Relaxed structures: Zr3S4

Biaxial strain was applied to Zr3S4 in the (100) plane. Positive strain is tensile. The atoms and the rest of the lattice relaxed, so that the only stress is the imposed one.

Zr3S4 (Cmmm), unstable to distortion according to a learned potential, relaxed in PBE (VASP):
{"group": "Cmmm", "cell": {"a": 7.373, "b": 10.197, "c": 3.665}, "sites": [["S", "4h", 0.2459, 0.5, 0.5], ["S", "4i", 0, 0.2616, 0], ["Zr", "2a", 0, 0, 0], ["Zr", "4f", 0.25, 0.25, 0.5]]}

Zr3S4 (Cmmm), -3% biaxial strain in the (100) plane, relaxed in PBE (VASP):
{"group": "Cmmm", "cell": {"a": 7.596, "b": 9.891, "c": 3.555}, "sites": [["S", "4h", 0.2478, 0.5, 0.5], ["S", "4i", 0, 0.2683, 0], ["Zr", "2a", 0, 0, 0], ["Zr", "4f", 0.25, 0.25, 0.5]]}

Zr3S4 (Cmmm), -1.5% biaxial strain in the (100) plane, relaxed in PBE (VASP):
{"group": "Cmmm", "cell": {"a": 7.484, "b": 10.044, "c": 3.61}, "sites": [["S", "4h", 0.2467, 0.5, 0.5], ["S", "4i", 0, 0.2649, 0], ["Zr", "2a", 0, 0, 0], ["Zr", "4f", 0.25, 0.25, 0.5]]}

Zr3S4 (Cmmm), +1.5% biaxial strain in the (100) plane, relaxed in PBE (VASP):
{"group": "Cmmm", "cell": {"a": 7.271, "b": 10.35, "c": 3.72}, "sites": [["S", "4h", 0.2453, 0.5, 0.5], ["S", "4i", 0, 0.2583, 0], ["Zr", "2a", 0, 0, 0], ["Zr", "4f", 0.25, 0.25, 0.5]]}

Zr3S4 (Cmmm), +3% biaxial strain in the (100) plane, relaxed in PBE (VASP):
{"group": "Cmmm", "cell": {"a": 7.175, "b": 10.503, "c": 3.775}, "sites": [["S", "4h", 0.2451, 0.5, 0.5], ["S", "4i", 0, 0.2553, 0], ["Zr", "2a", 0, 0, 0], ["Zr", "4f", 0.25, 0.25, 0.5]]}

Zr3S4 (Cmmm), +3% biaxial strain in the (100) plane, other dimensions held, relaxed in PBE (VASP):
{"group": "Cmmm", "cell": {"a": 7.373, "b": 10.503, "c": 3.775}, "sites": [["S", "4h", 0.25, 0.5, 0.5], ["S", "4i", 0, 0.2559, 0], ["Zr", "2a", 0, 0, 0], ["Zr", "4f", 0.25, 0.25, 0.5]]}
